Relaxed structures: LiOH

Sheets with different numbers of (001) layers were taken from layered LiOH, stacked as in the bulk. Each sheet stands free in vacuum, and its atoms and in-plane lattice relaxed.

LiOH (P4/nmm), relaxed in rev-vdW-DF2 (VASP):
{"group": "P4/nmm", "origin": 2, "cell": {"a": 3.529, "c": 4.27}, "sites": [["H", "2c", 0.25, 0.25, 0.5719], ["Li", "2a", 0.25, 0.75, 0], ["O", "2c", 0.25, 0.25, 0.7998]]}

LiOH (P4/nmm), relaxed in LDA (GPAW):
{"group": "P4/nmm", "origin": 2, "cell": {"a": 3.479, "c": 4.051}, "sites": [["H", "2c", 0.25, 0.25, 0.5505], ["Li", "2a", 0.25, 0.75, 0], ["O", "2c", 0.25, 0.25, 0.791]]}

A sheet of LiOH (P4/nmm), 1 layer, relaxed in rev-vdW-DF2 (VASP):
6
Lattice="3.5463 0 0 0 3.5463 0 0 0 16.6553" pbc="T T F"
H 0 1.773 6.507
O 0 1.773 7.477
Li 0 0 8.328
Li 1.773 1.773 8.328
O 1.773 0 9.178
H 1.773 0 10.149

A sheet of LiOH (P4/nmm), 1 layer, relaxed in LDA (GPAW):
6
Lattice="3.5038 0 0 0 3.5038 0 0 0 16.6553" pbc="T T F"
H 0 1.752 6.523
O 0 1.752 7.492
Li 0 0 8.328
Li 1.752 1.752 8.328
O 1.752 0 9.163
H 1.752 0 10.133

A sheet of LiOH (P4/nmm), 2 layers, relaxed in rev-vdW-DF2 (VASP):
12
Lattice="3.5353 0 0 0 3.5353 0 0 0 20.9269" pbc="T T F"
H 0 1.768 6.473
O 0 1.768 7.444
Li 0 0 8.295
Li 1.768 1.768 8.295
O 1.768 0 9.154
H 1.768 0 10.127
H 0 1.768 10.8
O 0 1.768 11.773
Li 0 0 12.632
Li 1.768 1.768 12.632
O 1.768 0 13.483
H 1.768 0 14.453

A sheet of LiOH (P4/nmm), 2 layers, relaxed in LDA (GPAW):
12
Lattice="3.4907 0 0 0 3.4907 0 0 0 20.9269" pbc="T T F"
H 0 1.745 6.623
O 0 1.745 7.592
Li 0 0 8.43
Li 1.745 1.745 8.43
O 1.745 0 9.276
H 1.745 0 10.25
H 0 1.745 10.677
O 0 1.745 11.651
Li 0 0 12.497
Li 1.745 1.745 12.497
O 1.745 0 13.335
H 1.745 0 14.304

A sheet of LiOH (P4/nmm), 3 layers, relaxed in rev-vdW-DF2 (VASP):
18
Lattice="3.5326 0 0 0 3.5326 0 0 0 25.1986" pbc="T T F"
H 0 1.766 6.465
O 0 1.766 7.436
Li 0 0 8.287
Li 1.766 1.766 8.287
O 1.766 0 9.146
H 1.766 0 10.119
H 0 1.766 10.772
O 0 1.766 11.745
Li 0 0 12.599
Li 1.766 1.766 12.599
O 1.766 0 13.453
H 1.766 0 14.426
H 0 1.766 15.079
O 0 1.766 16.052
Li 0 0 16.912
Li 1.766 1.766 16.912
O 1.766 0 17.763
H 1.766 0 18.733

A sheet of LiOH (P4/nmm), 3 layers, relaxed in LDA (GPAW):
18
Lattice="3.4857 0 0 0 3.4857 0 0 0 25.1986" pbc="T T F"
H 0 1.743 6.722
O 0 1.743 7.692
Li 0 0 8.532
Li 1.743 1.743 8.532
O 1.743 0 9.38
H 1.743 0 10.355
H 0 1.743 10.78
O 0 1.743 11.755
Li 0 0 12.599
Li 1.743 1.743 12.599
O 1.743 0 13.444
H 1.743 0 14.419
H 0 1.743 14.844
O 0 1.743 15.818
Li 0 0 16.667
Li 1.743 1.743 16.667
O 1.743 0 17.507
H 1.743 0 18.476
